Crystal record: Zr3Pb (P63/mmc)

This crystal was built from Ti3In (P63/mmc) by replacing Ti by Zr, then replacing In by Ga, then replacing Ga by Pb.

How was it computed?
The geometry is from r2SCAN (our DFT code, 500 eV cutoff) under symmetry constraints. Values from the hybrid HSE06 (our DFT code) and PBEsol (our DFT code) follow a separate relaxation.

Computing times, on virtual CPUs of a shared AMD EPYC server
Method | k-points | One run
r2SCAN (our DFT code) | 7×7×8 | 46 s on 1 CPU
r2SCAN (VASP) | 7×7×8 | not given
PBEsol (our DFT code) | 7×7×8 | 32 s on 1 CPU
TASK (VASP) | 7×7×8 | not given
r2SCAN+rVV10 (our DFT code) | 7×7×8 | 28 s on 1 CPU
HSE06 (our DFT code) | 6×6×7 | 42 s on 6 CPUs
One run is the wall time to compute the 8-atom cell from scratch, at fixed geometry with those k-points, plus any analysis of its bands, orbitals and charges, which differs between methods.

A machine-learned potential finds that this structure, once disturbed, distorts and gains at least 15 meV per atom. HSE06 tends to make a metal's bands too wide and its moments too large, so a GGA is often nearer to measurement. The density of states is a broadened average over interpolated bands, and can be 20% or more from the value at the Fermi level itself.

Where are the atoms?
The crystal is hexagonal (P63/mmc). Its primitive cell in JSON:
{"lattice_angstrom": [[6.3562, 0.0, 0.0], [-3.1781, 5.5047, 0.0], [0.0, 0.0, 5.2295]], "species": ["Zr", "Zr", "Zr", "Zr", "Zr", "Zr", "Pb", "Pb"], "fractional": [[0.8337, 0.6674, 0.75], [0.1663, 0.3326, 0.25], [0.1663, 0.8337, 0.25], [0.8337, 0.1663, 0.75], [0.3326, 0.1663, 0.75], [0.6674, 0.8337, 0.25], [0.3333, 0.6667, 0.75], [0.6667, 0.3333, 0.25]]}

What is known of its stability?
At 0 K, r2SCAN finds no imaginary vibration at the zone centre, though PBEsol finds it unstable against strain.

What does the calculation predict?
Formation energy (eV/atom): r2SCAN gives −0.229, HSE06 gives −0.210, PBEsol gives −0.220
Volume per atom (Å³): r2SCAN gives 22.87, HSE06 gives 22.70, PBEsol gives 22.07
Density of states at E_F (states/eV per atom): r2SCAN gives 0.83, HSE06 gives 0.72, PBEsol gives 0.85
Highest phonon at Γ (cm⁻¹): r2SCAN gives 195, PBEsol gives 192

It has no band gap in r2SCAN, and the states at the Fermi level are mainly Zr d. It has none in HSE06 either.